Relaxed structures: NaNbO3

In NaNbO3, every Nb atom was replaced by Ta or Bi. Each began in the structure of NaNbO3, and the atoms and the lattice relaxed within its symmetry.

NaTaO3 (R-3), relaxed in PBEsol (Quantum ESPRESSO) (doubtful):
{"group": "R-3", "cell": {"a": 5.321, "c": 15.649}, "sites": [["Na", "6c", 0, 0, 0.3594], ["O", "18f", 0.0116, 0.6127, 0.4285], ["Ta", "6c", 0, 0, 0.1526]]}

NaBiO3 (R-3), held on the lattice of NaNbO3, relaxed in PBEsol (Quantum ESPRESSO):
{"group": "R-3", "cell": {"a": 5.327, "c": 15.582}, "sites": [["Bi", "6c", 0, 0, 0.1539], ["Na", "6c", 0, 0, 0.356], ["O", "18f", 0.0223, 0.3109, 0.7558]]}
